Relaxed structures: Co3PdNi3

In Co3PdNi3, every Ni atom was replaced by Mn, Fe or Pt. Each began in the structure of Co3PdNi3, and the atoms and the lattice relaxed within its symmetry.

Co3PdPt3 (R3), held on the lattice of Co3PdNi3, spin-polarized, relaxed in PBEsol (VASP):
{"group": "R3", "cell": {"a": 6.609, "c": 6.132}, "sites": [["Co", "9b", 0.0439, 0.8109, 0.6661], ["Pd", "3a", 0, 0, 0.9843], ["Pt", "9b", 0.1418, 0.4253, 0.0057]]}
